Relaxed structures: CaV2O6

In CaV2O6, one V atom in 8 was replaced by Ti, Sn or W. All runs used one cell of 36 atoms, in which the atoms and the lattice relaxed.

Ti substituting for V in CaV2O6 (C2/c), 1 in 8, spin-polarized, relaxed in HSE06:
36
Lattice="3.2389 -4.927 5.5751 3.2964 5.0284 5.6299 -7.3591 -4.988 5.5467" pbc="T T T"
O 0.097 0.691 3.657
O 0.251 -2.513 3.927
O -3.212 -2.685 4.203
Ca -1.532 -1.052 4.162
V 1.637 0.775 4.265
O 2.104 2.316 4.443
O -3.611 -4.936 5.81
O 1.652 -0.035 5.846
O -6.213 -5.621 6.393
O -0.964 -0.68 6.427
Ti -0.429 -5.574 6.898
V -4.672 -5.721 7.003
Ca 2.763 -3.861 6.971
V 0.582 -0.808 7.023
O 1.015 -2.363 7.156
O 1.155 -5.521 7.527
O -1.536 -4.892 8.193
O 3.832 0.126 8.162
O -4.664 -4.959 8.598
O 0.63 -0.039 8.617
O -1.938 0.659 9.242
O -1.86 -2.573 9.641
V 3.926 0.948 9.729
V -1.447 -4.137 9.764
Ca -3.587 -1.076 9.821
V -0.383 0.789 9.809
O 0.103 -4.298 10.358
O 5.461 0.756 10.352
O 2.803 0.261 10.889
O -2.521 -4.897 10.957
O 2.39 -2.364 12.245
O -2.969 -7.22 12.397
V -2.49 -5.68 12.537
Ca 0.644 -3.939 12.592
O -0.903 -2.237 12.763
O -0.943 -5.597 13.151

Ti substituting for V in CaV2O6 (C2/c), 1 in 8, spin-polarized, relaxed in PBEsol:
36
Lattice="3.1781 -4.8805 5.5534 3.1929 4.977 5.6286 -7.2826 -4.8968 5.6002" pbc="T T T"
O 0.063 0.664 3.641
O 0.265 -2.385 3.891
Ca -1.549 -1.008 4.183
O -3.105 -2.679 4.31
V 1.619 0.714 4.255
O 2.097 2.269 4.43
O 1.638 -0.092 5.847
O -3.505 -4.975 5.864
O -6.178 -5.548 6.425
O -1.005 -0.669 6.435
Ti -0.607 -5.454 6.863
Ca 2.71 -3.855 6.943
V -4.628 -5.704 7.042
V 0.551 -0.841 7.031
O 0.939 -2.432 7.165
O 1.043 -5.468 7.505
O 3.688 0.161 8.135
O -1.631 -4.726 8.218
O -4.607 -4.929 8.635
O 0.618 -0.07 8.623
O -1.952 0.658 9.29
O -1.839 -2.403 9.704
V 3.78 0.99 9.708
V -1.482 -4.003 9.799
Ca -3.608 -0.986 9.846
V -0.38 0.733 9.858
O 0.083 -4.227 10.379
O 5.315 0.745 10.358
O 2.6 0.353 10.828
O -2.59 -4.753 10.975
O 2.19 -2.197 12.314
O -3.022 -7.103 12.416
V -2.545 -5.541 12.561
Ca 0.637 -3.86 12.606
O -1.027 -2.307 12.826
O -0.983 -5.476 13.172

Ti substituting for V in CaV2O6 (C2/c), 1 in 8, spin-polarized, relaxed in r2SCAN:
36
Lattice="3.1785 -4.8867 5.5406 3.212 4.9973 5.6173 -7.3054 -4.9228 5.5825" pbc="T T T"
O 0.067 0.675 3.655
O 0.294 -2.379 3.829
Ca -1.552 -1.026 4.157
O -3.151 -2.679 4.311
V 1.62 0.735 4.267
O 2.076 2.292 4.468
O -0.582 -4.57 5.203
O 1.646 -0.106 5.845
O -3.51 -5.009 5.853
O -6.182 -5.573 6.423
O -1.001 -0.674 6.424
Ti -0.564 -5.435 6.837
Ca 2.701 -3.866 6.936
V -4.637 -5.723 7.046
V 0.549 -0.844 7.029
O 0.924 -2.431 7.179
O 1.044 -5.501 7.466
O 3.692 0.144 8.119
O -1.628 -4.765 8.182
O -4.616 -4.911 8.624
O 0.62 -0.04 8.612
O -1.957 0.653 9.281
O -1.837 -2.423 9.648
V 3.811 1.022 9.664
V -1.49 -4.021 9.76
Ca -3.619 -1.013 9.836
V -0.388 0.748 9.848
O 0.069 -4.242 10.346
O 5.342 0.774 10.312
O -2.602 -4.757 10.944
O 2.208 -2.231 12.181
O -3.04 -7.135 12.353
V -2.567 -5.579 12.517
Ca 0.601 -3.906 12.585
O -1.018 -2.301 12.835
O -1.007 -5.52 13.134

Sn substituting for V in CaV2O6 (C2/c), 1 in 8, spin-polarized, relaxed in HSE06:
36
Lattice="3.3482 -4.7827 5.513 3.4888 5.1857 5.7869 -7.4104 -4.936 5.2881" pbc="T T T"
O -3.379 -2.366 3.458
O 0.206 0.839 3.709
O 0.105 -2.674 4.082
Ca -1.379 -0.974 4.171
V 1.749 0.911 4.287
O 2.229 2.442 4.537
O -3.689 -4.34 5.479
O 1.751 0.037 5.834
O -6.121 -5.427 6.089
O -0.896 -0.579 6.432
V -4.578 -5.367 6.673
Ca 2.907 -3.638 6.911
V 0.651 -0.653 7.031
Sn -0.152 -5.801 7.102
O 1.112 -2.183 7.234
O 1.629 -5.343 7.544
O -1.526 -4.778 8.07
O -4.619 -4.749 8.326
O 4.02 0.244 8.309
O 0.692 0.197 8.61
O -1.878 0.929 9.082
O -1.764 -2.392 9.448
V -1.361 -3.96 9.598
V -0.335 1.224 9.571
Ca -3.488 -0.911 9.754
V 4.104 0.969 9.945
O 0.201 -4.142 10.167
O 5.68 0.928 10.502
O -2.421 -4.635 10.857
O 3.098 0.103 11.045
O -2.772 -7.002 12.22
O 2.744 -2.424 12.269
V -2.342 -5.451 12.419
Ca 0.734 -3.654 12.354
O -0.449 -1.669 12.451
O -0.783 -5.308 13.015

Sn substituting for V in CaV2O6 (C2/c), 1 in 8, spin-polarized, relaxed in PBEsol:
36
Lattice="3.2507 -4.8146 5.5013 3.4011 5.1516 5.7064 -7.3577 -4.9817 5.3654" pbc="T T T"
O -3.408 -2.322 3.582
O 0.153 0.811 3.671
O -0.085 -2.786 4.111
Ca -1.388 -0.964 4.154
V 1.705 0.942 4.261
O 2.127 2.511 4.486
O -3.658 -4.321 5.521
O 1.731 0.099 5.827
O -6.076 -5.458 6.155
O -0.927 -0.561 6.398
V -4.518 -5.359 6.736
Ca 2.802 -3.693 6.874
V 0.629 -0.623 7.016
Sn -0.238 -5.901 7.052
O 1.094 -2.177 7.159
O 1.537 -5.383 7.52
O -1.6 -4.799 7.999
O 3.85 0.169 8.169
O -4.573 -4.756 8.4
O 0.659 0.108 8.659
O -1.99 0.82 9.114
O -1.863 -2.465 9.476
V -0.419 1.173 9.53
V -1.442 -4.05 9.572
Ca -3.522 -0.952 9.745
V 3.89 0.825 9.837
O 0.13 -4.213 10.161
O 5.47 0.838 10.424
O -2.507 -4.789 10.801
O 2.889 -0.14 10.883
O -2.802 -7.158 12.226
V -2.414 -5.571 12.384
Ca 0.65 -3.714 12.357
O -0.441 -1.699 12.421
O 2.702 -2.67 12.631
O -0.855 -5.374 13.001

Sn substituting for V in CaV2O6 (C2/c), 1 in 8, spin-polarized, relaxed in r2SCAN:
36
Lattice="3.2851 -4.7757 5.4676 3.4224 5.1791 5.7405 -7.366 -4.9283 5.3029" pbc="T T T"
O -3.377 -2.314 3.465
O 0.17 0.84 3.699
O 0.023 -2.691 4.046
Ca -1.388 -0.952 4.157
V 1.719 0.928 4.3
O 2.168 2.483 4.562
O -3.642 -4.268 5.514
O 1.73 0.015 5.833
O -6.071 -5.407 6.112
O -0.943 -0.592 6.427
V -4.517 -5.323 6.703
Ca 2.845 -3.639 6.849
Sn -0.202 -5.828 7.046
V 0.613 -0.663 7.035
O 1.06 -2.213 7.246
O 1.585 -5.346 7.47
O -1.594 -4.763 7.973
O 3.873 0.207 8.199
O -4.571 -4.704 8.363
O 0.667 0.199 8.618
O -1.935 0.926 9.071
O -1.791 -2.349 9.356
V -1.418 -3.939 9.507
V -0.378 1.247 9.549
Ca -3.501 -0.89 9.733
V 3.961 0.93 9.844
O 0.151 -4.138 10.088
O 5.546 0.908 10.412
O -2.497 -4.603 10.77
O 2.943 0.041 10.93
O -2.788 -7.027 12.116
O 2.717 -2.503 12.23
V -2.406 -5.449 12.327
Ca 0.67 -3.653 12.281
O -0.429 -1.638 12.418
O -0.847 -5.281 12.948

W substituting for V in CaV2O6 (C2/c), 1 in 8, spin-polarized, relaxed in HSE06:
36
Lattice="3.3159 -4.9227 5.5901 3.3311 4.9904 5.6394 -7.3661 -4.9381 5.5038" pbc="T T T"
O 0.098 0.701 3.652
O 0.236 -2.423 3.882
O -3.201 -2.639 4.198
Ca -1.488 -1.058 4.196
V 1.639 0.76 4.267
O 2.117 2.294 4.471
O -3.603 -4.905 5.787
O 1.657 -0.057 5.844
O -6.213 -5.599 6.374
O -0.947 -0.68 6.445
W -0.421 -5.645 6.86
V -4.676 -5.69 6.976
Ca 2.889 -3.803 6.963
V 0.603 -0.827 7.032
O 1.032 -2.39 7.159
O 1.212 -5.587 7.504
O -1.496 -4.859 8.101
O 3.95 -0.005 8.142
O -4.65 -4.913 8.566
O 0.663 -0.053 8.622
O -1.9 0.682 9.225
O -1.801 -2.534 9.634
V 4.133 1.032 9.708
V -1.396 -4.089 9.767
Ca -3.588 -1.023 9.794
V -0.351 0.798 9.798
O 0.16 -4.257 10.311
O 5.642 0.699 10.442
O -2.44 -4.844 10.918
O 2.889 0.163 10.927
O -2.8 -7.239 12.33
O 2.41 -2.304 12.299
V -2.373 -5.678 12.529
Ca 0.748 -3.896 12.586
O -0.863 -2.243 12.759
O -0.812 -5.556 13.131

W substituting for V in CaV2O6 (C2/c), 1 in 8, spin-polarized, relaxed in PBEsol:
36
Lattice="3.2426 -4.8552 5.5692 3.2552 4.9521 5.6464 -7.3288 -4.8688 5.5596" pbc="T T T"
O 0.065 0.682 3.65
O 0.278 -2.355 3.939
O -3.123 -2.62 4.194
Ca -1.512 -0.994 4.221
V 1.623 0.732 4.274
O 2.095 2.287 4.494
O -3.549 -4.87 5.825
O 1.634 -0.102 5.855
O -6.219 -5.494 6.389
O -1.012 -0.674 6.451
W -0.497 -5.533 6.875
V -4.664 -5.625 7.005
Ca 2.811 -3.775 6.971
V 0.55 -0.861 7.037
O 0.931 -2.464 7.146
O 1.155 -5.519 7.504
O -1.556 -4.764 8.132
O 3.812 0.184 8.161
O -4.633 -4.859 8.608
O 0.631 -0.106 8.642
O -1.949 0.687 9.254
O -1.815 -2.384 9.655
V 3.941 1.014 9.725
V -1.424 -3.967 9.795
Ca -3.604 -0.98 9.834
V -0.376 0.767 9.82
O 0.146 -4.194 10.351
O 5.457 0.748 10.41
O 2.736 0.252 10.911
O -2.515 -4.725 10.958
O 2.278 -2.246 12.315
O -2.945 -7.085 12.414
V -2.479 -5.507 12.555
Ca 0.655 -3.85 12.601
O -0.97 -2.248 12.792
O -0.913 -5.447 13.188

W substituting for V in CaV2O6 (C2/c), 1 in 8, spin-polarized, relaxed in r2SCAN:
36
Lattice="3.2851 -4.8538 5.5474 3.2943 4.9664 5.6402 -7.3415 -4.8632 5.4929" pbc="T T T"
O 0.075 0.721 3.66
O 0.272 -2.309 3.813
O -3.171 -2.594 4.197
Ca -1.5 -1.008 4.185
V 1.63 0.755 4.277
O 2.105 2.302 4.51
O -3.557 -4.89 5.787
O 1.661 -0.1 5.845
O -6.218 -5.522 6.36
O -0.982 -0.659 6.437
W -0.459 -5.521 6.805
Ca 2.851 -3.763 6.926
V -4.673 -5.637 6.974
V 0.574 -0.844 7.03
O 0.953 -2.438 7.158
O 1.184 -5.505 7.449
O -1.541 -4.748 8.059
O 3.887 0.053 8.116
O -4.624 -4.827 8.555
O 0.665 -0.053 8.618
O -1.919 0.707 9.22
O -1.767 -2.379 9.584
V -1.408 -3.964 9.717
V 4.08 1.094 9.651
Ca -3.594 -0.959 9.781
V -0.356 0.803 9.795
O 0.155 -4.169 10.271
O 5.591 0.77 10.384
O -2.489 -4.694 10.866
O 2.824 0.285 10.87
O 2.338 -2.212 12.224
O -2.833 -7.134 12.258
V -2.409 -5.554 12.469
Ca 0.716 -3.818 12.538
O -0.939 -2.241 12.78
O -0.839 -5.458 13.082
